Relaxed structures: CuAlCr4S8

Biaxial strain was applied to CuAlCr4S8 in the (111) plane. Positive strain is tensile. The atoms and the rest of the lattice relaxed, so that the only stress is the imposed one.

CuAlCr4S8 (F-43m), -2% biaxial strain in the (111) plane, spin-polarized, relaxed in PBEsol (VASP):
{"group": "R3m", "cell": {"a": 6.803, "c": 17.294}, "sites": [["Al", "3a", 0, 0, 0.4978], ["Cr", "3a", 0, 0, 0.1213], ["Cr", "9b", 0.0086, 0.5043, 0.6262], ["Cu", "3a", 0, 0, 0.753], ["S", "3a", 0, 0, 0.3665], ["S", "3a", 0, 0, 0.8832], ["S", "9b", 0.0236, 0.5118, 0.8775], ["S", "9b", 0.1769, 0.3538, 0.7057]]}

CuAlCr4S8 (F-43m), -1% biaxial strain in the (111) plane, spin-polarized, relaxed in PBEsol (VASP):
{"group": "R3m", "cell": {"a": 6.872, "c": 17.147}, "sites": [["Al", "3a", 0, 0, 0.5011], ["Cr", "3a", 0, 0, 0.8786], ["Cr", "9b", 0.1711, 0.3423, 0.7071], ["Cu", "3a", 0, 0, 0.2486], ["S", "3a", 0, 0, 0.1168], ["S", "3a", 0, 0, 0.6336], ["S", "9b", 0.0213, 0.5106, 0.6277], ["S", "9b", 0.1784, 0.3568, 0.4556]]}

CuAlCr4S8 (F-43m), +1% biaxial strain in the (111) plane, spin-polarized, relaxed in PBEsol (VASP):
{"group": "R3m", "cell": {"a": 7.011, "c": 16.865}, "sites": [["Al", "3a", 0, 0, 0.501], ["Cr", "3a", 0, 0, 0.1216], ["Cr", "9b", 0.0097, 0.5048, 0.6261], ["Cu", "3a", 0, 0, 0.7487], ["S", "3a", 0, 0, 0.3662], ["S", "3a", 0, 0, 0.8833], ["S", "9b", 0.023, 0.5115, 0.8781], ["S", "9b", 0.178, 0.3561, 0.7055]]}

CuAlCr4S8 (F-43m), +2% biaxial strain in the (111) plane, spin-polarized, relaxed in PBEsol (VASP):
{"group": "R3m", "cell": {"a": 7.081, "c": 16.727}, "sites": [["Al", "3a", 0, 0, 0.502], ["Cr", "3a", 0, 0, 0.1217], ["Cr", "9b", 0.01, 0.505, 0.6261], ["Cu", "3a", 0, 0, 0.7474], ["S", "3a", 0, 0, 0.366], ["S", "3a", 0, 0, 0.8833], ["S", "9b", 0.0228, 0.5114, 0.8784], ["S", "9b", 0.1784, 0.3569, 0.7054]]}

CuAlCr4S8 (F-43m), +2% biaxial strain in the (111) plane, other dimensions held, spin-polarized, relaxed in PBEsol (VASP):
{"group": "R3m", "cell": {"a": 7.081, "c": 17.004}, "sites": [["Al", "3a", 0, 0, 0.501], ["Cr", "3a", 0, 0, 0.1215], ["Cr", "9b", 0.0101, 0.505, 0.6262], ["Cu", "3a", 0, 0, 0.7489], ["S", "3a", 0, 0, 0.366], ["S", "3a", 0, 0, 0.8838], ["S", "9b", 0.0232, 0.5116, 0.8782], ["S", "9b", 0.1788, 0.3576, 0.7053]]}
